Relaxed structures: Ba2Au3Al4As

Superlattices of Ba2Au3Al4As and Sr2Au3Al4As were built with (001) interfaces. Each has n planes of Ba and then n of Sr, and n was varied. Indices refer to the conventional cell of the ordered crystal (P-4m2). Each stands free: its atoms and lattice relaxed, so the two kinds of layer share one in-plane lattice. The two pure crystals are given unstrained, in the same structure.

Ba2Au3Al4As (P-4m2), relaxed in HSE06:
{"group": "P-4m2", "cell": {"a": 4.639, "c": 10.566}, "sites": [["Al", "1c", 0.5, 0.5, 0.5], ["Al", "1d", 0, 0, 0.5], ["Al", "2g", 0, 0.5, 0.874], ["As", "1b", 0.5, 0.5, 0], ["Au", "1a", 0, 0, 0], ["Au", "2g", 0, 0.5, 0.6237], ["Ba", "2g", 0, 0.5, 0.2464]]}

BaSrAu3Al4As (Pmm2), 1 + 1 superlattice, relaxed in PBEsol:
{"group": "Pmm2", "cell": {"a": 4.555, "b": 4.564, "c": 10.345}, "sites": [["Al", "1a", 0, 0, 0.5024], ["Al", "1b", 0, 0.5, 0.8708], ["Al", "1c", 0.5, 0, 0.1261], ["Al", "1d", 0.5, 0.5, 0.5044], ["As", "1d", 0.5, 0.5, 0.9965], ["Au", "1a", 0, 0, 0.9949], ["Au", "1b", 0, 0.5, 0.6274], ["Au", "1c", 0.5, 0, 0.3773], ["Ba", "1b", 0, 0.5, 0.2461], ["Sr", "1c", 0.5, 0, 0.754]]}

BaSrAu3Al4As (Pmm2), 1 + 1 superlattice, relaxed in HSE06:
{"group": "Pmm2", "cell": {"a": 4.58, "b": 4.591, "c": 10.505}, "sites": [["Al", "1a", 0, 0, 0.5023], ["Al", "1b", 0, 0.5, 0.8707], ["Al", "1c", 0.5, 0, 0.1254], ["Al", "1d", 0.5, 0.5, 0.5047], ["As", "1d", 0.5, 0.5, 0.9963], ["Au", "1a", 0, 0, 0.9947], ["Au", "1b", 0, 0.5, 0.6281], ["Au", "1c", 0.5, 0, 0.3775], ["Ba", "1b", 0, 0.5, 0.2465], ["Sr", "1c", 0.5, 0, 0.7538]]}

BaSrAu3Al4As (P-4m2), 2 + 2 superlattice, relaxed in PBEsol:
{"group": "P-4m2", "cell": {"a": 4.563, "c": 20.66}, "sites": [["Al", "1a", 0, 0, 0], ["Al", "1b", 0.5, 0.5, 0], ["Al", "1c", 0.5, 0.5, 0.5], ["Al", "1d", 0, 0, 0.5], ["Al", "2g", 0, 0.5, 0.1832], ["Al", "2g", 0, 0.5, 0.6892], ["As", "2f", 0.5, 0.5, 0.2458], ["Au", "2e", 0, 0, 0.2453], ["Au", "2g", 0, 0.5, 0.0614], ["Au", "2g", 0, 0.5, 0.5634], ["Ba", "2g", 0, 0.5, 0.3712], ["Sr", "2g", 0, 0.5, 0.8749]]}

BaSrAu3Al4As (P-4m2), 2 + 2 superlattice, relaxed in HSE06:
{"group": "P-4m2", "cell": {"a": 4.589, "c": 20.972}, "sites": [["Al", "1a", 0, 0, 0], ["Al", "1b", 0.5, 0.5, 0], ["Al", "1c", 0.5, 0.5, 0.5], ["Al", "1d", 0, 0, 0.5], ["Al", "2g", 0, 0.5, 0.1829], ["Al", "2g", 0, 0.5, 0.6897], ["As", "2f", 0.5, 0.5, 0.2457], ["Au", "2e", 0, 0, 0.245], ["Au", "2g", 0, 0.5, 0.0616], ["Au", "2g", 0, 0.5, 0.5634], ["Ba", "2g", 0, 0.5, 0.3711], ["Sr", "2g", 0, 0.5, 0.8754]]}

Sr2Au3Al4As (P-4m2), relaxed in PBEsol:
{"group": "P-4m2", "cell": {"a": 4.5, "c": 10.337}, "sites": [["Al", "1c", 0.5, 0.5, 0.5], ["Al", "1d", 0, 0, 0.5], ["Al", "2g", 0, 0.5, 0.8707], ["As", "1b", 0.5, 0.5, 0], ["Au", "1a", 0, 0, 0], ["Au", "2g", 0, 0.5, 0.627], ["Sr", "2g", 0, 0.5, 0.2465]]}

Sr2Au3Al4As (P-4m2), relaxed in HSE06:
{"group": "P-4m2", "cell": {"a": 4.525, "c": 10.475}, "sites": [["Al", "1c", 0.5, 0.5, 0.5], ["Al", "1d", 0, 0, 0.5], ["Al", "2g", 0, 0.5, 0.871], ["As", "1b", 0.5, 0.5, 0], ["Au", "1a", 0, 0, 0], ["Au", "2g", 0, 0.5, 0.6275], ["Sr", "2g", 0, 0.5, 0.2468]]}
